Relaxed structures: MgMnZnN3

Biaxial strain was applied to MgMnZnN3 in the (100) plane. Positive strain is tensile. Indices refer to the conventional cell of the ordered crystal (Cc). The atoms and the rest of the lattice relaxed, so that the only stress is the imposed one.

MgMnZnN3 (Cc), -2.4% biaxial strain in the (100) plane, spin-polarized, relaxed in PBE (Quantum ESPRESSO):
{"group": "Cc", "cell": {"a": 9.92, "b": 5.486, "c": 5.056, "beta": 90.02}, "sites": [["Mg", "4a", 0.3344, 0.3231, 0.4586], ["Mn", "4a", 0.0001, 0.3326, 0.4617], ["N", "4a", 0.0048, 0.3639, 0.82], ["N", "4a", 0.1467, 0.1808, 0.364], ["N", "4a", 0.3485, 0.3091, 0.8731], ["Zn", "4a", 0.1654, 0.1706, 0.9671]]}

MgMnZnN3 (Cc), -1.2% biaxial strain in the (100) plane, spin-polarized, relaxed in PBE (Quantum ESPRESSO):
{"group": "Cc", "cell": {"a": 9.806, "b": 5.553, "c": 5.118, "beta": 90.01}, "sites": [["Mg", "4a", 0.3351, 0.3251, 0.4614], ["Mn", "4a", 0.0001, 0.3333, 0.4615], ["N", "4a", 0.0048, 0.3664, 0.8172], ["N", "4a", 0.1469, 0.1793, 0.3631], ["N", "4a", 0.3484, 0.3106, 0.8721], ["Zn", "4a", 0.1647, 0.1689, 0.969]]}

MgMnZnN3 (Cc), +1.2% biaxial strain in the (100) plane, spin-polarized, relaxed in PBE (Quantum ESPRESSO):
{"group": "Cc", "cell": {"a": 9.612, "b": 5.688, "c": 5.243, "beta": 90.0}, "sites": [["Mg", "4a", 0.1636, 0.1716, 0.0339], ["Mn", "4a", 0.0001, 0.335, 0.5392], ["N", "4a", 0.1519, 0.1874, 0.6291], ["N", "4a", 0.3529, 0.3229, 0.1381], ["N", "4a", 0.4954, 0.1294, 0.6877], ["Zn", "4a", 0.3361, 0.3345, 0.5276]]}

MgMnZnN3 (Cc), +2.4% biaxial strain in the (100) plane, spin-polarized, relaxed in PBE (Quantum ESPRESSO):
{"group": "Cc", "cell": {"a": 9.529, "b": 5.756, "c": 5.305, "beta": 90.01}, "sites": [["Mg", "4a", 0.1631, 0.1702, 0.0319], ["Mn", "4a", 0.0001, 0.3359, 0.5396], ["N", "4a", 0.1521, 0.1866, 0.6294], ["N", "4a", 0.3528, 0.3237, 0.1385], ["N", "4a", 0.4956, 0.1276, 0.6899], ["Zn", "4a", 0.3363, 0.336, 0.5262]]}

MgMnZnN3 (Cc), +2.4% biaxial strain in the (100) plane, other dimensions held, spin-polarized, relaxed in PBE (Quantum ESPRESSO):
{"group": "Cc", "cell": {"a": 9.704, "b": 5.756, "c": 5.305, "beta": 90.0}, "sites": [["Mg", "4a", 0.1636, 0.1716, 0.0334], ["Mn", "4a", 0, 0.3355, 0.5396], ["N", "4a", 0.1512, 0.1885, 0.6282], ["N", "4a", 0.3536, 0.3221, 0.1379], ["N", "4a", 0.4955, 0.128, 0.6891], ["Zn", "4a", 0.336, 0.335, 0.5272]]}
